Relaxed structures: K2SnCl6

The crystal structure of K2SnCl6 was changed from P4/mnc to P21/c or Fm-3m. The composition was held, and the atoms and the lattice relaxed within each structure's symmetry.

K2SnCl6 (P4/mnc), unstable to distortion according to a learned potential, relaxed in PBEsol (GPAW):
{"group": "P4/mnc", "cell": {"a": 6.914, "c": 10.256}, "sites": [["Cl", "4e", 0, 0, 0.239], ["Cl", "8h", 0.1982, 0.7081, 0], ["K", "4d", 0, 0.5, 0.25], ["Sn", "2a", 0, 0, 0]]}

K2SnCl6 (P21/c), relaxed in PBEsol (GPAW):
{"group": "P2_1/c", "cell": {"a": 7.012, "b": 7.189, "c": 12.083, "beta": 124.96}, "sites": [["Cl", "4e", 0.1789, 0.5052, 0.7426], ["Cl", "4e", 0.2257, 0.2214, 0.529], ["Cl", "4e", 0.3147, 0.6972, 0.5342], ["K", "4e", 0.2658, 0.5569, 0.251], ["Sn", "2a", 0, 0, 0]]}

K2SnCl6 (Fm-3m), unstable to distortion according to a learned potential, relaxed in PBEsol (GPAW):
{"group": "Fm-3m", "cell": {"a": 9.919}, "sites": [["Cl", "24e", 0, 0, 0.2458], ["K", "8c", 0.25, 0.25, 0.25], ["Sn", "4a", 0, 0, 0]]}
